Relaxed structures: Sn7Si5

Biaxial strain was applied to Sn7Si5 in the (0001) plane. Positive strain is tensile. The atoms and the rest of the lattice relaxed, so that the only stress is the imposed one.

Sn7Si5 (P3m1), -1% biaxial strain in the (0001) plane, relaxed in PBE (Quantum ESPRESSO):
{"group": "P3m1", "cell": {"a": 4.305, "c": 21.643}, "sites": [["Si", "1a", 0, 0, 0.4974], ["Si", "1a", 0, 0, 0.8764], ["Si", "1a", 0, 0, 0.9858], ["Si", "1b", "1/3", "2/3", 0.335], ["Si", "1b", "1/3", "2/3", 0.8474], ["Sn", "1a", 0, 0, 0.3756], ["Sn", "1b", "1/3", "2/3", 0.2144], ["Sn", "1b", "1/3", "2/3", 0.7262], ["Sn", "1c", "2/3", "1/3", 0.0259], ["Sn", "1c", "2/3", "1/3", 0.1582], ["Sn", "1c", "2/3", "1/3", 0.5378], ["Sn", "1c", "2/3", "1/3", 0.6699]]}

Sn7Si5 (P3m1), -2% biaxial strain in the (0001) plane, relaxed in PBE (Quantum ESPRESSO):
{"group": "P3m1", "cell": {"a": 4.262, "c": 21.786}, "sites": [["Si", "1a", 0, 0, 0.4969], ["Si", "1a", 0, 0, 0.8766], ["Si", "1a", 0, 0, 0.9853], ["Si", "1b", "1/3", "2/3", 0.3349], ["Si", "1b", "1/3", "2/3", 0.8474], ["Sn", "1a", 0, 0, 0.376], ["Sn", "1b", "1/3", "2/3", 0.2152], ["Sn", "1b", "1/3", "2/3", 0.727], ["Sn", "1c", "2/3", "1/3", 0.0261], ["Sn", "1c", "2/3", "1/3", 0.1575], ["Sn", "1c", "2/3", "1/3", 0.5379], ["Sn", "1c", "2/3", "1/3", 0.6692]]}

Sn7Si5 (P3m1), -3% biaxial strain in the (0001) plane, relaxed in PBE (Quantum ESPRESSO):
{"group": "P3m1", "cell": {"a": 4.218, "c": 21.936}, "sites": [["Si", "1a", 0, 0, 0.4965], ["Si", "1a", 0, 0, 0.8768], ["Si", "1a", 0, 0, 0.9847], ["Si", "1b", "1/3", "2/3", 0.3347], ["Si", "1b", "1/3", "2/3", 0.8475], ["Sn", "1a", 0, 0, 0.3765], ["Sn", "1b", "1/3", "2/3", 0.216], ["Sn", "1b", "1/3", "2/3", 0.7279], ["Sn", "1c", "2/3", "1/3", 0.026], ["Sn", "1c", "2/3", "1/3", 0.1567], ["Sn", "1c", "2/3", "1/3", 0.5381], ["Sn", "1c", "2/3", "1/3", 0.6686]]}

Sn7Si5 (P3m1), -3% biaxial strain in the (0001) plane, other dimensions held, relaxed in PBE (Quantum ESPRESSO):
{"group": "P3m1", "cell": {"a": 4.218, "c": 21.513}, "sites": [["Si", "1a", 0, 0, 0.4971], ["Si", "1a", 0, 0, 0.876], ["Si", "1a", 0, 0, 0.9851], ["Si", "1b", "1/3", "2/3", 0.3349], ["Si", "1b", "1/3", "2/3", 0.8481], ["Sn", "1a", 0, 0, 0.3761], ["Sn", "1b", "1/3", "2/3", 0.2151], ["Sn", "1b", "1/3", "2/3", 0.7276], ["Sn", "1c", "2/3", "1/3", 0.0256], ["Sn", "1c", "2/3", "1/3", 0.1569], ["Sn", "1c", "2/3", "1/3", 0.5382], ["Sn", "1c", "2/3", "1/3", 0.6692]]}
